Relaxed structures: PbSn9

In PbSn9, every Sn atom was replaced by Si or In. Each began in the structure of PbSn9, and the atoms and the lattice relaxed within its symmetry.

PbIn9 (C2), held on the lattice of PbSn9, relaxed in PBEsol:
{"group": "C2", "cell": {"a": 10.438, "b": 8.366, "c": 6.275, "beta": 93.83}, "sites": [["In", "2b", 0, 0.5226, 0.5], ["In", "4c", 0.1131, 0.8399, 0.725], ["In", "4c", 0.1454, 0.5599, 0.0921], ["In", "4c", 0.1489, 0.1938, 0.5211], ["In", "4c", 0.178, 0.9187, 0.2192], ["Pb", "2a", 0, 0.2028, 0]]}
